Relaxed structures from a DFT study of Sc on Ga's site in Ga2O3 (R-3c)

They can include metastable forms and reference structures, such as a clean host or a free molecule. Learned potentials proposed many of the starting structures, and made any amorphous part.

A periodic cell (Ga31O48Sc), relaxed in r2SCAN:
80
Lattice="-4.9855 -8.6352 0 -9.971 0 0 -4.9855 -2.8784 -8.9624" pbc="T T T"
Ga -14.954 -8.637 -8.665
Ga -9.972 -8.605 -8.688
Ga -12.434 -4.331 -8.689
Ga -7.501 -4.336 -8.689
O -8.935 -9.988 -7.877
O -14.148 -4.537 -7.878
O -6.822 -2.746 -7.878
O -13.992 -10.067 -7.837
O -16.674 -8.75 -7.837
O -11.702 -8.768 -7.841
O -14.195 -7.087 -7.837
O -9.208 -7.054 -7.847
O -11.473 -5.768 -7.848
O -6.493 -5.752 -7.844
O -9.225 -4.448 -7.847
O -11.712 -2.749 -7.841
Sc -4.983 -2.881 -7.052
Ga -12.457 -7.198 -7.017
Ga -7.476 -7.193 -7.017
Ga -9.971 -2.882 -7.017
Ga -17.424 -10.059 -6.421
Ga -12.487 -10.064 -6.421
Ga -14.95 -5.787 -6.421
Ga -9.969 -5.759 -6.427
O -15.699 -10.207 -5.596
O -10.765 -10.182 -5.556
O -13.225 -8.499 -5.596
O -8.237 -8.506 -5.599
O -15.94 -7.207 -5.596
O -10.951 -7.195 -5.601
O -13.212 -5.887 -5.6
O -8.233 -5.891 -5.602
O -10.723 -4.192 -5.602
O -5.741 -4.238 -5.558
O -13.401 -2.857 -5.557
O -8.456 -2.885 -5.599
Ga -14.954 -8.637 -4.77
Ga -9.976 -8.63 -4.769
Ga -12.453 -4.317 -4.768
Ga -7.478 -4.329 -4.768
Ga -12.463 -7.192 -4.184
Ga -7.479 -7.2 -4.184
Ga -9.964 -2.882 -4.184
Ga -4.983 -2.879 -4.177
O -6.494 -8.637 -3.361
O -14.199 -7.325 -3.36
O -9.215 -7.322 -3.363
O -11.702 -5.625 -3.363
O -8.988 -4.323 -3.363
O -3.999 -4.316 -3.36
O -6.719 -3.013 -3.359
O -9.212 -1.309 -3.36
O -4.231 -1.308 -3.359
O -11.489 -8.626 -3.348
O -6.725 -5.639 -3.347
O -11.691 -3.006 -3.347
Ga -9.969 -5.758 -2.536
Ga -4.981 -5.758 -2.541
Ga -7.477 -1.443 -2.541
Ga -2.491 -1.438 -2.541
Ga -9.975 -8.634 -1.952
Ga -12.456 -4.316 -1.952
Ga -7.475 -4.326 -1.951
Ga -14.954 -8.637 -1.947
O -13.218 -8.764 -1.114
O -8.243 -8.769 -1.141
O -10.724 -7.068 -1.122
O -5.742 -7.073 -1.114
O -8.46 -5.757 -1.121
O -13.438 -5.748 -1.139
O -10.723 -4.454 -1.122
O -5.738 -4.447 -1.127
O -8.227 -2.761 -1.141
O -3.25 -2.753 -1.127
O -10.946 -1.441 -1.113
O -5.961 -1.444 -1.126
Ga -12.455 -7.18 -0.304
Ga -7.494 -7.2 -0.305
Ga -9.958 -2.896 -0.304
Ga -4.983 -2.88 -0.3

A periodic cell (Ga31O48Sc, charge +2), relaxed in r2SCAN:
80
Lattice="-4.9855 -8.6352 0 -9.971 0 0 -4.9855 -2.8784 -8.9624" pbc="T T T"
Ga -14.945 -8.598 -8.66
Ga -9.975 -8.59 -8.697
Ga -12.296 -4.264 -8.697
Ga -7.524 -4.333 -8.716
O -8.924 -9.989 -7.892
O -16.673 -8.668 -7.89
O -9.18 -7.045 -7.866
O -9.22 -4.456 -7.86
O -11.593 -2.655 -7.943
O -6.934 -2.73 -7.894
O -14.004 -10.016 -7.829
O -11.697 -8.767 -7.819
O -14.201 -6.944 -7.824
O -11.456 -5.761 -7.848
O -6.387 -5.645 -7.813
O -13.651 -4.127 -7.205
Sc -5.174 -2.73 -7.081
Ga -12.451 -7.181 -7.009
Ga -7.457 -7.142 -7.021
Ga -9.935 -2.882 -7.023
Ga -17.357 -9.994 -6.585
Ga -12.551 -10.032 -6.403
Ga -9.965 -5.78 -6.439
Ga -14.964 -5.797 -6.283
O -13.287 -3.243 -6.042
O -15.738 -10.221 -5.609
O -8.229 -8.562 -5.628
O -13.262 -8.502 -5.583
O -15.963 -7.226 -5.579
O -10.949 -7.215 -5.603
O -8.229 -5.912 -5.613
O -10.707 -4.218 -5.607
O -8.474 -2.881 -5.591
O -10.776 -10.209 -5.535
O -13.219 -5.964 -5.536
O -5.766 -4.194 -5.535
Ga -9.957 -8.638 -4.789
Ga -7.534 -4.348 -4.751
Ga -14.985 -8.664 -4.746
Ga -12.392 -4.444 -4.729
Ga -12.478 -7.248 -4.166
Ga -7.485 -7.221 -4.178
Ga -9.986 -2.893 -4.196
Ga -5.135 -2.923 -4.079
O -4.229 -1.383 -3.453
O -9.219 -7.354 -3.38
O -4.019 -4.313 -3.415
O -11.745 -3.02 -3.411
O -11.493 -8.659 -3.343
O -6.51 -8.656 -3.348
O -14.218 -7.347 -3.334
O -11.719 -5.666 -3.343
O -6.752 -5.639 -3.346
O -9.021 -4.324 -3.337
O -6.824 -3.017 -3.306
O -9.252 -1.328 -3.34
Ga -2.525 -1.447 -2.577
Ga -9.974 -5.787 -2.547
Ga -5.012 -5.77 -2.546
Ga -7.529 -1.42 -2.518
Ga -9.988 -8.631 -1.967
Ga -12.488 -4.326 -1.972
Ga -14.977 -8.622 -1.942
Ga -7.504 -4.301 -1.911
O -8.254 -8.78 -1.179
O -10.711 -7.052 -1.156
O -13.47 -5.742 -1.165
O -5.942 -1.464 -1.164
O -13.237 -8.772 -1.07
O -5.765 -7.073 -1.092
O -8.482 -5.724 -1.096
O -10.761 -4.472 -1.149
O -5.747 -4.438 -1.139
O -3.231 -2.752 -1.144
O -8.26 -2.7 -1.018
O -10.912 -1.423 -1.048
Ga -12.444 -7.149 -0.381
Ga -10.028 -2.966 -0.38
Ga -7.528 -7.188 -0.322
Ga -4.968 -2.893 -0.306

A periodic cell (Ga75O114Sc), relaxed in r2SCAN:
190
Lattice="7.4783 10.0743 4.4812 12.4638 -1.4392 -4.4812 -4.9855 11.5135 -4.4812" pbc="T T T"
O 8.28 8.42 -7.875
O 5.644 10.208 -7.875
O 8.51 11.596 -7.876
Sc 7.478 10.074 -7.051
Ga 7.482 7.166 -6.417
Ga 4.957 11.526 -6.418
Ga 9.995 11.532 -6.418
O 9.215 4.445 -5.601
O 6.493 5.743 -5.6
O 11.483 5.761 -5.606
O 4.227 7.062 -5.602
O 9.221 7.067 -5.601
O 6.722 8.723 -5.56
O 1.74 8.762 -5.606
O 11.712 8.765 -5.602
O 4.003 10.069 -5.601
O 9.026 10.095 -5.559
O 1.734 11.384 -5.602
O 6.686 11.404 -5.559
O 11.722 11.387 -5.6
O 4.219 13.093 -5.6
O 9.21 13.087 -5.601
O 6.495 14.396 -5.602
O 11.484 14.394 -5.601
O 9.211 15.699 -5.606
Ga 7.48 4.311 -4.775
Ga 12.463 4.329 -4.78
Ga 0.01 8.63 -4.78
Ga 4.982 8.625 -4.764
Ga 9.981 8.637 -4.764
Ga 2.486 12.954 -4.775
Ga 7.471 12.961 -4.764
Ga 12.468 12.957 -4.775
Ga 9.962 17.264 -4.78
Ga 12.459 1.471 -4.207
Ga 4.984 5.753 -4.186
Ga 9.969 5.757 -4.189
Ga -2.463 10.062 -4.207
Ga 2.493 10.076 -4.189
Ga 7.478 10.075 -4.168
Ga 12.468 10.075 -4.187
Ga 4.982 14.395 -4.187
Ga 9.971 14.391 -4.189
Ga 12.438 18.69 -4.208
O 8.433 0.016 -3.354
O 10.729 1.308 -3.357
O 8.233 3.01 -3.362
O 13.221 3.025 -3.367
O 5.965 4.316 -3.362
O 10.949 4.319 -3.365
O 3.248 5.629 -3.362
O 8.233 5.629 -3.364
O 13.218 5.633 -3.363
O 0.762 7.324 -3.363
O 10.727 7.324 -3.359
O -1.499 8.626 -3.368
O 3.472 8.636 -3.36
O 8.463 8.636 -3.353
O 13.443 8.634 -3.362
O 0.758 9.946 -3.365
O 5.741 9.941 -3.352
O -1.739 11.642 -3.357
O 3.25 11.644 -3.364
O 8.231 11.647 -3.352
O 13.222 11.644 -3.361
O 0.982 12.953 -3.362
O 10.951 12.951 -3.364
O -1.71 14.276 -3.354
O 3.247 14.264 -3.361
O 8.236 14.263 -3.36
O 13.219 14.261 -3.362
O 15.711 15.931 -3.354
O 5.743 15.961 -3.362
O 10.727 15.958 -3.365
O 8.455 17.266 -3.364
O 13.445 17.273 -3.357
O 10.712 18.573 -3.367
O 5.733 7.316 -3.347
O 10.74 9.943 -3.347
O 5.961 12.965 -3.347
Ga 4.982 2.883 -2.534
Ga 9.971 2.881 -2.537
Ga 14.957 2.883 -2.54
Ga -2.489 7.193 -2.54
Ga 2.494 7.197 -2.534
Ga 7.477 7.196 -2.536
Ga 12.462 7.197 -2.534
Ga 0.002 11.512 -2.537
Ga 4.986 11.515 -2.536
Ga 9.972 11.513 -2.536
Ga 14.954 11.509 -2.534
Ga 2.498 15.832 -2.534
Ga 7.478 15.829 -2.534
Ga 12.461 15.83 -2.537
Ga 9.966 20.147 -2.54
Ga 2.495 4.325 -1.952
Ga 12.46 4.319 -1.951
Ga 0.003 8.637 -1.951
Ga 14.949 8.634 -1.952
Ga 4.99 17.264 -1.952
Ga 9.971 17.267 -1.951
Ga 4.986 0.003 -1.948
Ga 7.478 4.32 -1.948
Ga 4.985 8.634 -1.94
Ga 9.972 8.636 -1.94
Ga 2.494 12.951 -1.948
Ga 7.477 12.953 -1.94
Ga 12.462 12.952 -1.949
Ga 17.446 12.951 -1.948
Ga 0.002 17.269 -1.948
O 4.232 1.572 -1.119
O 1.514 2.891 -1.141
O 6.497 2.882 -1.121
O -0.756 4.195 -1.125
O 4.23 4.192 -1.122
O 9.214 4.191 -1.123
O 1.736 5.891 -1.123
O 6.722 5.886 -1.12
O 11.706 5.885 -1.123
O 16.686 5.882 -1.126
O 4.003 7.197 -1.118
O 8.99 7.196 -1.12
O 13.972 7.193 -1.123
O 1.736 8.507 -1.123
O 6.723 8.505 -1.118
O 11.707 8.504 -1.118
O 16.681 8.5 -1.141
O 4.229 10.204 -1.12
O 9.215 10.204 -1.118
O 14.196 10.202 -1.122
O 1.515 11.512 -1.122
O 6.497 11.513 -1.118
O 11.483 11.514 -1.12
O 16.464 11.514 -1.119
O 4.229 12.823 -1.12
O 9.215 12.823 -1.12
O 14.198 12.821 -1.121
O 1.739 14.52 -1.121
O 6.723 14.522 -1.118
O 11.705 14.519 -1.123
O 4.008 15.828 -1.122
O 8.992 15.831 -1.123
O 1.738 17.136 -1.119
O 6.726 17.139 -1.123
O 4.239 18.831 -1.141
O 6.504 20.145 -1.125
Ga 2.498 1.46 -0.299
Ga 4.985 5.759 -0.296
Ga 9.972 5.758 -0.296
Ga 2.493 10.073 -0.296
Ga 7.478 10.074 -0.296
Ga 12.462 10.073 -0.296
Ga 17.429 10.068 -0.299
Ga 4.987 14.391 -0.296
Ga 9.969 14.392 -0.296
Ga 2.508 18.695 -0.299
Ga 4.995 2.887 0.296
Ga 2.491 7.197 0.294
Ga 7.479 7.194 0.294
Ga 12.464 7.194 0.294
Ga 4.983 11.515 0.294
Ga 9.973 11.515 0.294
Ga 14.944 11.518 0.296
Ga 2.495 15.818 0.296
Ga 7.479 15.833 0.294
O 5.748 4.454 1.12
O 3.475 5.76 1.119
O 8.46 5.755 1.117
O 5.743 7.069 1.121
O 10.73 7.066 1.114
O 3.247 8.763 1.114
O 8.233 8.765 1.118
O 13.216 8.765 1.119
O 5.966 10.076 1.118
O 10.949 10.074 1.121
O 3.247 11.384 1.117
O 8.235 11.384 1.118
O 13.211 11.387 1.12
O 5.743 13.081 1.121
O 10.728 13.085 1.117
O 3.475 14.382 1.12
O 8.458 14.394 1.114
O 5.743 15.699 1.119
Ga 4.985 8.638 1.939
Ga 9.969 8.633 1.939
Ga 7.481 12.952 1.939
Ga 7.478 10.074 2.528
O 6.502 8.633 3.365
O 9.214 9.949 3.365
O 6.718 11.64 3.365

A periodic cell (Ga75O114Sc, charge +2), relaxed in r2SCAN:
190
Lattice="7.4783 10.0743 4.4812 12.4638 -1.4392 -4.4812 -4.9855 11.5135 -4.4812" pbc="T T T"
O 5.553 10.214 -7.888
O 8.533 11.599 -7.892
O 8.786 8.838 -7.213
Sc 7.302 10.237 -7.071
Ga 10.085 11.597 -6.592
Ga 4.888 11.558 -6.407
Ga 7.474 7.16 -6.285
O 9.159 9.707 -6.041
O 9.206 4.441 -5.602
O 6.486 5.733 -5.58
O 11.489 5.762 -5.597
O 4.242 7.061 -5.623
O 11.741 8.748 -5.601
O 1.757 8.762 -5.614
O 4.002 10.075 -5.596
O 1.743 11.392 -5.601
O 11.703 11.382 -5.618
O 9.226 13.027 -5.629
O 4.22 13.112 -5.578
O 6.506 14.388 -5.591
O 11.481 14.384 -5.611
O 9.216 15.683 -5.601
O 9.221 7 -5.531
O 6.716 8.769 -5.537
O 6.686 11.389 -5.53
Ga 7.478 4.294 -4.757
Ga 12.476 4.333 -4.781
Ga 0.045 8.618 -4.781
Ga 4.944 8.613 -4.755
Ga 2.486 12.965 -4.76
Ga 7.498 12.961 -4.765
Ga 12.473 12.955 -4.781
Ga 9.96 17.261 -4.785
Ga 10.064 8.513 -4.707
Ga 12.464 1.489 -4.224
Ga 4.979 5.744 -4.176
Ga 9.966 5.706 -4.161
Ga -2.311 10.134 -4.225
Ga 2.503 10.088 -4.188
Ga 12.471 10.078 -4.195
Ga 5.001 14.404 -4.169
Ga 9.99 14.389 -4.193
Ga 12.419 18.688 -4.223
Ga 7.361 10.031 -4.063
O -1.598 11.736 -3.457
O 8.416 0.028 -3.353
O 8.241 3.006 -3.355
O 13.224 3.027 -3.366
O 5.973 4.317 -3.36
O 10.959 4.299 -3.354
O 3.244 5.636 -3.374
O 13.22 5.63 -3.354
O 0.767 7.323 -3.365
O 5.737 7.321 -3.352
O -1.477 8.643 -3.36
O 3.467 8.633 -3.362
O 8.462 8.634 -3.395
O 13.437 8.639 -3.359
O 0.778 9.944 -3.368
O 10.702 9.933 -3.418
O 8.259 11.576 -3.436
O 3.249 11.657 -3.354
O 13.213 11.653 -3.372
O 1.006 12.986 -3.36
O 10.958 12.951 -3.371
O 8.251 14.241 -3.367
O -1.701 14.334 -3.418
O 13.231 14.291 -3.358
O 10.756 15.967 -3.378
O 8.46 17.258 -3.367
O 10.71 18.57 -3.372
O 10.744 1.287 -3.332
O 8.228 5.619 -3.343
O 10.726 7.288 -3.321
O 5.671 9.947 -3.317
O 5.981 12.955 -3.342
O 3.269 14.278 -3.345
O 5.743 15.972 -3.344
O 15.716 16.075 -3.339
O 13.552 17.366 -3.329
Ga 4.981 2.891 -2.558
Ga 9.971 11.508 -2.552
Ga 9.975 2.877 -2.524
Ga 14.954 2.907 -2.549
Ga -2.471 7.212 -2.524
Ga 2.497 7.197 -2.535
Ga 7.472 7.185 -2.52
Ga 12.476 7.193 -2.516
Ga 0.066 11.52 -2.539
Ga 4.966 11.545 -2.504
Ga 14.947 11.519 -2.536
Ga 2.501 15.831 -2.533
Ga 7.481 15.825 -2.536
Ga 12.483 15.853 -2.533
Ga 9.96 20.144 -2.547
Ga 5.008 0.017 -1.969
Ga 2.502 4.34 -1.972
Ga 0.027 8.627 -1.952
Ga 14.945 8.639 -1.953
Ga -0.02 17.261 -1.976
Ga 9.975 17.262 -1.961
Ga 7.487 4.321 -1.934
Ga 12.459 4.321 -1.94
Ga 4.972 8.642 -1.919
Ga 9.967 8.634 -1.918
Ga 2.505 12.976 -1.937
Ga 7.465 12.965 -1.938
Ga 12.455 12.959 -1.948
Ga 17.448 12.959 -1.942
Ga 4.994 17.296 -1.922
O 4.252 1.597 -1.165
O 1.511 2.907 -1.163
O 16.689 8.497 -1.155
O 6.508 2.885 -1.123
O -0.755 4.199 -1.122
O 4.238 4.207 -1.146
O 9.223 4.196 -1.108
O 1.742 5.895 -1.127
O 6.73 5.894 -1.106
O 11.708 5.887 -1.104
O 16.71 5.883 -1.116
O 4.007 7.202 -1.115
O 8.986 7.201 -1.109
O 13.975 7.194 -1.12
O 1.75 8.512 -1.12
O 6.727 8.516 -1.123
O 11.702 8.507 -1.118
O 4.23 10.217 -1.098
O 9.208 10.202 -1.132
O 14.197 10.207 -1.129
O 1.519 11.529 -1.12
O 6.505 11.517 -1.12
O 11.473 11.502 -1.146
O 16.462 11.524 -1.118
O 4.234 12.841 -1.105
O 9.205 12.812 -1.148
O 14.191 12.823 -1.124
O 1.746 14.532 -1.111
O 6.718 14.533 -1.119
O 11.705 14.525 -1.128
O 8.991 15.831 -1.137
O 3.999 15.871 -1.084
O 1.703 17.106 -1.122
O 6.728 17.149 -1.117
O 6.535 20.14 -1.15
O 4.222 18.89 -1.025
Ga 2.519 1.495 -0.382
Ga 2.451 18.622 -0.375
Ga 4.986 5.764 -0.307
Ga 9.973 5.759 -0.278
Ga 2.492 10.083 -0.29
Ga 7.478 10.081 -0.29
Ga 12.465 10.076 -0.308
Ga 17.413 10.081 -0.317
Ga 4.987 14.411 -0.286
Ga 9.965 14.389 -0.316
Ga 5.023 2.906 0.266
Ga 2.486 7.206 0.289
Ga 7.479 7.202 0.301
Ga 12.464 7.191 0.305
Ga 4.981 11.521 0.312
Ga 9.974 11.519 0.279
Ga 14.936 11.526 0.292
Ga 2.505 15.84 0.322
Ga 7.479 15.836 0.293
O 5.757 4.47 1.11
O 3.478 5.777 1.116
O 5.751 7.09 1.142
O 10.719 7.075 1.143
O 3.238 8.768 1.116
O 8.236 8.77 1.138
O 13.215 8.768 1.111
O 5.974 10.077 1.134
O 10.945 10.085 1.119
O 3.243 11.396 1.123
O 8.241 11.384 1.124
O 13.205 11.392 1.101
O 5.742 13.089 1.127
O 10.723 13.092 1.093
O 3.474 14.407 1.132
O 8.459 14.398 1.098
O 5.741 15.715 1.125
O 8.463 5.783 1.161
Ga 4.967 8.65 1.927
Ga 9.973 8.655 1.936
Ga 7.483 12.966 1.927
Ga 7.486 10.088 2.528
O 9.218 9.947 3.408
O 6.721 11.64 3.383
O 6.565 8.662 3.451

A periodic cell (Ga31O48Sc, charge +2), relaxed in HSE06:
80
Lattice="-4.9855 -8.6352 0 -9.971 0 0 -4.9855 -2.8784 -8.9624" pbc="T T T"
Ga -14.936 -8.599 -8.66
Ga -9.976 -8.588 -8.691
Ga -12.289 -4.259 -8.695
Ga -7.512 -4.327 -8.717
O -8.924 -9.988 -7.892
O -16.664 -8.659 -7.887
O -9.181 -7.041 -7.865
O -9.211 -4.45 -7.86
O -6.904 -2.724 -7.899
O -11.589 -2.649 -7.94
O -14.001 -10.019 -7.831
O -11.696 -8.759 -7.816
O -14.2 -6.947 -7.821
O -11.453 -5.754 -7.846
O -6.388 -5.649 -7.814
O -13.661 -4.101 -7.205
Sc -5.164 -2.718 -7.061
Ga -12.448 -7.177 -7.015
Ga -7.461 -7.134 -7.023
Ga -9.933 -2.884 -7.027
Ga -17.345 -9.973 -6.597
Ga -12.559 -10.027 -6.406
Ga -9.968 -5.777 -6.436
Ga -14.972 -5.803 -6.278
O -13.295 -3.254 -6.062
O -15.738 -10.22 -5.613
O -8.229 -8.561 -5.628
O -13.266 -8.507 -5.58
O -15.963 -7.227 -5.574
O -10.951 -7.215 -5.605
O -8.231 -5.912 -5.615
O -10.708 -4.221 -5.605
O -8.476 -2.881 -5.593
O -10.778 -10.21 -5.539
O -13.225 -5.966 -5.539
O -5.768 -4.19 -5.536
Ga -9.958 -8.641 -4.795
Ga -7.536 -4.353 -4.757
Ga -14.988 -8.673 -4.746
Ga -12.391 -4.449 -4.732
Ga -12.485 -7.255 -4.167
Ga -7.485 -7.222 -4.175
Ga -9.988 -2.897 -4.197
Ga -5.139 -2.933 -4.062
O -4.236 -1.39 -3.457
O -9.22 -7.357 -3.382
O -11.723 -5.665 -3.352
O -4.023 -4.318 -3.411
O -11.746 -3.02 -3.412
O -11.498 -8.66 -3.338
O -6.515 -8.662 -3.349
O -14.223 -7.354 -3.331
O -6.75 -5.641 -3.346
O -9.018 -4.33 -3.343
O -6.823 -3.017 -3.296
O -9.252 -1.333 -3.341
Ga -9.978 -5.787 -2.554
Ga -2.537 -1.45 -2.586
Ga -5.011 -5.775 -2.547
Ga -7.535 -1.419 -2.516
Ga -9.992 -8.627 -1.962
Ga -12.489 -4.324 -1.971
Ga -14.98 -8.63 -1.935
Ga -7.501 -4.303 -1.905
O -8.257 -8.778 -1.185
O -10.722 -7.049 -1.161
O -13.468 -5.739 -1.168
O -10.759 -4.47 -1.152
O -5.941 -1.46 -1.151
O -13.235 -8.777 -1.069
O -5.76 -7.074 -1.093
O -8.478 -5.731 -1.097
O -5.744 -4.437 -1.132
O -3.228 -2.75 -1.143
O -8.261 -2.706 -1.014
O -10.906 -1.426 -1.041
Ga -12.457 -7.153 -0.388
Ga -10.028 -2.966 -0.381
Ga -7.518 -7.194 -0.321
Ga -4.96 -2.89 -0.3

A periodic cell (Ga31O48Sc), relaxed in HSE06:
80
Lattice="-4.9855 -8.6352 0 -9.971 0 0 -4.9855 -2.8784 -8.9624" pbc="T T T"
Ga -14.954 -8.636 -8.663
Ga -9.968 -8.611 -8.684
Ga -12.439 -4.332 -8.684
Ga -7.498 -4.331 -8.684
O -8.943 -10.003 -7.873
O -14.156 -4.524 -7.872
O -6.806 -2.745 -7.873
O -13.995 -10.066 -7.836
O -11.698 -8.768 -7.838
O -16.672 -8.749 -7.836
O -14.196 -7.088 -7.835
O -9.208 -7.055 -7.847
O -11.474 -5.768 -7.848
O -6.494 -5.751 -7.839
O -9.223 -4.447 -7.847
O -11.712 -2.751 -7.838
Sc -4.983 -2.882 -7.054
Ga -12.458 -7.198 -7.02
Ga -7.477 -7.194 -7.02
Ga -9.971 -2.882 -7.02
Ga -17.423 -10.057 -6.421
Ga -12.491 -10.065 -6.421
Ga -14.949 -5.789 -6.42
Ga -9.969 -5.758 -6.429
O -15.701 -10.207 -5.596
O -10.759 -10.19 -5.569
O -13.224 -8.501 -5.596
O -8.238 -8.507 -5.599
O -15.939 -7.206 -5.595
O -10.949 -7.195 -5.603
O -13.212 -5.886 -5.599
O -8.233 -5.89 -5.604
O -10.724 -4.193 -5.603
O -5.738 -4.228 -5.569
O -13.412 -2.859 -5.568
O -8.456 -2.886 -5.599
Ga -14.954 -8.637 -4.773
Ga -9.977 -8.633 -4.773
Ga -12.454 -4.314 -4.772
Ga -7.476 -4.328 -4.772
Ga -12.462 -7.192 -4.185
Ga -7.48 -7.2 -4.185
Ga -9.964 -2.881 -4.185
Ga -4.983 -2.879 -4.17
O -6.495 -8.637 -3.363
O -14.197 -7.324 -3.362
O -9.217 -7.322 -3.365
O -11.701 -5.623 -3.365
O -8.988 -4.325 -3.366
O -3.998 -4.315 -3.361
O -6.718 -3.014 -3.36
O -9.213 -1.309 -3.362
O -4.232 -1.308 -3.36
O -11.489 -8.627 -3.348
O -6.725 -5.639 -3.347
O -11.691 -3.005 -3.347
Ga -9.969 -5.758 -2.534
Ga -4.979 -5.759 -2.545
Ga -7.479 -1.444 -2.544
Ga -2.492 -1.436 -2.544
Ga -14.954 -8.637 -1.948
Ga -9.978 -8.635 -1.949
Ga -12.455 -4.313 -1.949
Ga -7.474 -4.328 -1.949
O -13.22 -8.765 -1.115
O -8.245 -8.77 -1.143
O -10.731 -7.068 -1.12
O -5.741 -7.075 -1.115
O -8.456 -5.764 -1.119
O -13.437 -5.746 -1.143
O -5.735 -4.45 -1.123
O -10.72 -4.447 -1.12
O -8.226 -2.763 -1.144
O -3.25 -2.749 -1.122
O -10.945 -1.438 -1.114
O -5.966 -1.445 -1.122
Ga -12.464 -7.181 -0.298
Ga -7.49 -7.208 -0.298
Ga -9.954 -2.886 -0.298
Ga -4.983 -2.88 -0.297

A periodic cell (Ga31O48Sc, charge +1, net moment 1 μB), relaxed in HSE06:
80
Lattice="-4.9855 -8.6352 0 -9.971 0 0 -4.9855 -2.8784 -8.9624" pbc="T T T"
Ga -14.971 -8.634 -8.661
Ga -9.961 -8.614 -8.671
Ga -12.419 -4.341 -8.704
Ga -7.502 -4.348 -8.686
O -14.03 -10.089 -7.86
O -11.472 -5.773 -7.851
O -14.138 -4.55 -7.904
O -9.228 -4.453 -7.853
O -6.826 -2.745 -7.88
O -8.968 -10.006 -7.834
O -16.686 -8.754 -7.827
O -11.693 -8.777 -7.811
O -14.191 -7.095 -7.838
O -9.208 -7.057 -7.842
O -6.487 -5.752 -7.834
O -11.739 -2.758 -7.833
Sc -4.983 -2.946 -7.089
Ga -12.455 -7.187 -7.012
Ga -7.477 -7.189 -7.02
Ga -10.012 -2.907 -7.025
Ga -12.631 -10.055 -6.494
Ga -17.442 -10.052 -6.401
Ga -14.949 -5.809 -6.42
Ga -9.959 -5.76 -6.43
O -10.824 -10.064 -5.668
O -15.714 -10.21 -5.595
O -13.248 -8.495 -5.604
O -8.242 -8.499 -5.585
O -15.941 -7.203 -5.586
O -10.945 -7.184 -5.59
O -13.213 -5.886 -5.599
O -8.223 -5.882 -5.599
O -10.72 -4.198 -5.605
O -5.723 -4.209 -5.572
O -8.475 -2.885 -5.613
O -13.438 -2.871 -5.549
Ga -14.964 -8.64 -4.765
Ga -12.425 -4.333 -4.774
Ga -7.469 -4.307 -4.79
Ga -9.934 -8.539 -4.696
Ga -12.469 -7.188 -4.179
Ga -7.449 -7.174 -4.179
Ga -9.961 -2.877 -4.18
Ga -4.879 -2.955 -4.102
O -6.665 -2.923 -3.486
O -11.47 -8.615 -3.355
O -6.491 -8.628 -3.355
O -14.193 -7.328 -3.354
O -11.686 -5.628 -3.361
O -8.961 -4.312 -3.363
O -11.692 -3.008 -3.352
O -9.205 -1.308 -3.366
O -4.23 -1.311 -3.386
O -9.182 -7.307 -3.338
O -6.705 -5.604 -3.341
O -3.963 -4.366 -3.331
Ga -7.467 -1.438 -2.561
Ga -4.972 -5.783 -2.517
Ga -9.963 -5.749 -2.534
Ga -2.482 -1.435 -2.548
Ga -14.944 -8.647 -1.946
Ga -9.981 -8.631 -1.914
Ga -7.482 -4.359 -1.934
Ga -12.444 -4.326 -1.931
O -8.244 -8.784 -1.152
O -8.204 -2.772 -1.179
O -13.214 -8.769 -1.115
O -10.732 -7.067 -1.114
O -5.733 -7.081 -1.106
O -13.435 -5.757 -1.116
O -8.453 -5.777 -1.108
O -10.709 -4.453 -1.121
O -5.74 -4.447 -1.13
O -3.248 -2.758 -1.13
O -5.957 -1.452 -1.132
O -10.939 -1.442 -1.112
Ga -12.461 -7.191 -0.29
Ga -7.484 -7.229 -0.333
Ga -9.94 -2.892 -0.318
Ga -4.977 -2.889 -0.296

A periodic cell (Ga31O48Sc, charge +2), relaxed in DD-RSH-CAM:
80
Lattice="-4.9855 -8.6352 0 -9.971 0 0 -4.9855 -2.8784 -8.9624" pbc="T T T"
Ga -14.936 -8.605 -8.667
Ga -9.975 -8.585 -8.696
Ga -12.284 -4.256 -8.695
Ga -7.509 -4.323 -8.722
O -8.918 -9.978 -7.891
O -16.66 -8.658 -7.885
O -9.182 -7.038 -7.865
O -9.208 -4.448 -7.862
O -6.897 -2.72 -7.902
O -11.59 -2.647 -7.936
O -13.999 -10.022 -7.834
O -11.696 -8.756 -7.816
O -14.2 -6.951 -7.823
O -11.449 -5.75 -7.845
O -6.388 -5.653 -7.817
O -13.659 -4.092 -7.204
Ga -12.446 -7.174 -7.011
Ga -7.464 -7.135 -7.018
Ga -9.933 -2.884 -7.024
Sc -5.157 -2.712 -7.048
Ga -17.335 -9.964 -6.605
Ga -12.565 -10.025 -6.413
Ga -9.966 -5.776 -6.442
Ga -14.974 -5.808 -6.28
O -13.291 -3.256 -6.067
O -15.734 -10.217 -5.616
O -8.228 -8.56 -5.628
O -13.266 -8.507 -5.58
O -15.965 -7.226 -5.572
O -10.951 -7.215 -5.605
O -8.231 -5.912 -5.615
O -10.707 -4.223 -5.605
O -8.479 -2.881 -5.594
O -10.781 -10.208 -5.535
O -13.226 -5.968 -5.541
O -5.767 -4.191 -5.529
Ga -9.959 -8.64 -4.789
Ga -7.538 -4.353 -4.752
Ga -14.987 -8.672 -4.74
Ga -12.391 -4.453 -4.735
Ga -12.487 -7.256 -4.173
Ga -7.485 -7.221 -4.178
Ga -9.99 -2.897 -4.203
Ga -5.147 -2.934 -4.053
O -4.244 -1.39 -3.45
O -6.516 -8.664 -3.35
O -9.221 -7.358 -3.381
O -11.725 -5.663 -3.359
O -4.024 -4.319 -3.41
O -11.747 -3.024 -3.415
O -11.5 -8.66 -3.336
O -14.226 -7.355 -3.331
O -6.749 -5.641 -3.348
O -9.019 -4.332 -3.346
O -6.827 -3.019 -3.29
O -9.252 -1.332 -3.343
Ga -9.981 -5.788 -2.552
Ga -2.54 -1.451 -2.584
Ga -5.01 -5.777 -2.541
Ga -7.537 -1.419 -2.509
Ga -9.994 -8.626 -1.964
Ga -12.489 -4.324 -1.977
Ga -14.981 -8.633 -1.94
Ga -7.501 -4.307 -1.909
O -8.258 -8.779 -1.184
O -10.725 -7.048 -1.164
O -13.466 -5.738 -1.169
O -10.76 -4.474 -1.153
O -13.232 -8.777 -1.071
O -5.757 -7.074 -1.095
O -8.479 -5.735 -1.099
O -5.743 -4.437 -1.13
O -3.227 -2.75 -1.143
O -5.944 -1.457 -1.144
O -8.262 -2.708 -1.013
O -10.907 -1.43 -1.046
Ga -12.459 -7.153 -0.384
Ga -10.032 -2.973 -0.383
Ga -7.514 -7.195 -0.316
Ga -4.957 -2.889 -0.295
